Computed properties of La4SO3Te2 (C222)

This crystal was modelled from La2O2Te (I4/mmm) by replacing 25% of the O by S in an ordered pattern.

The geometry is from PBEsol (VASP, 520 eV cutoff) under symmetry constraints.

Computing times, on virtual CPUs of a shared server
Method | k-points | One run
PBEsol (VASP) | 5×4×5 | 3.5 min on 2 CPUs
One run is the wall time to compute the 10-atom cell from scratch, at fixed geometry with those k-points, plus any analysis of its bands, orbitals and charges, which differs between methods.

Spin-orbit coupling is left out of the properties listed below, though the crystal holds Te. The formation energy's elemental references include the S8 molecule.

The crystal is orthorhombic, C222 (No. 21), with a = 5.961 Å, b = 13.210 Å, c = 5.970 Å. Its sites are S 2d (0, 0, 1/2); O 2b (0, 1/2, 0), 2c (0, 1/2, 1/2), 2a (0, 0, 0); Te 4k (1/4, 1/4, 0.749); La 8l (0.270, 0.0964, 0.230).

Band gap (eV): PBEsol gives 1.85
Formation energy (eV/atom): PBEsol gives −2.660
Volume per atom (Å³): PBEsol gives 23.51
Mean static permittivity: PBEsol gives 40.4
Long-wavelength refractive index: PBEsol gives 2.77

In PBEsol the gap is nearly direct in this ordered cell; the valence edge is mainly Te p; the conduction edge is mainly La d and La f.

At 0 K, PBEsol finds no imaginary vibration at the zone centre. Its PBEsol energy of mixing from La2O2Te and La2S2Te in the I4/mmm structure is +110 meV/atom.